Tetragonal NiIn3 from first principles

This crystal was built from AgIn3 (Cmmm; itself made from In by substitution) by replacing Ag by Ni.

Method
VASP relaxed the cell in PBE, with PBE PAW potentials (Ni, In_d), a 500 eV cutoff, Gaussian smearing of 0.1 eV. A copy was also relaxed with the machine-learned potential MACE-MPA-0.

Computing times, on virtual CPUs of a shared server
Method | k-points | One run
PBE (VASP) | 11×11×4 | 59 s on 1 CPU
MACE-MPA-0 | n/a | under 1 s on 1 CPU
One run is the wall time to compute the 4-atom cell from scratch, at fixed geometry with those k-points, plus any analysis of its bands, orbitals and charges, which differs between methods.

A machine-learned potential finds that this structure, once disturbed, distorts and gains at least 32 meV per atom. The properties listed below are for a state with no moment on Ni. The plasma energy is the unscreened one, from the bands' slopes on the Fermi surface, which was sampled on a fine grid of its own, and not on the k-mesh. It is not the plasmon's energy, which is shifted by transitions between bands. Among metals that have been measured, Drude fits to optical data mostly come within 10% of such values for simple and noble metals. They are up to about 40% lower for transition metals and their compounds, and lower still for strongly correlated ones. The mean over directions is a root mean square. The product ρλ of resistivity and mean free path follows from the Fermi surface alone, which was sampled on a fine grid of its own, and not on the k-mesh. It assumes one mean free path λ for all electrons, and gives neither ρ nor λ by itself. The smaller it is, the less resistivity a thin film's or wire's surfaces add. As a guide to real films it is rough: among metals that have been measured, fits to resistivity against thickness match it for some, and are larger for most, at times tenfold. The mean over directions is a harmonic one.

Structure
The crystal is tetragonal, P4/mmm (No. 123), with a = 3.152 Å, c = 8.670 Å. Its sites are Ni 1a (0, 0, 0); In 2h (1/2, 1/2, 0.187), 1b (0, 0, 1/2).

Properties
Formation energy (eV/atom): PBE gives 0.003, MACE-MPA-0 gives 0.001
Volume per atom (Å³): PBE gives 21.53, MACE-MPA-0 gives 21.47
Drude plasma energy (mean over directions), in eV: PBE gives 6.89
Resistivity times mean free path, ρλ (mean over directions), in 10⁻¹⁶ Ω m²: PBE gives 9.91

It has no band gap in PBE, and the states at the Fermi level are mainly Ni d and In p.

Stability
At 0 K, PBE finds a vibration that is very soft or unstable.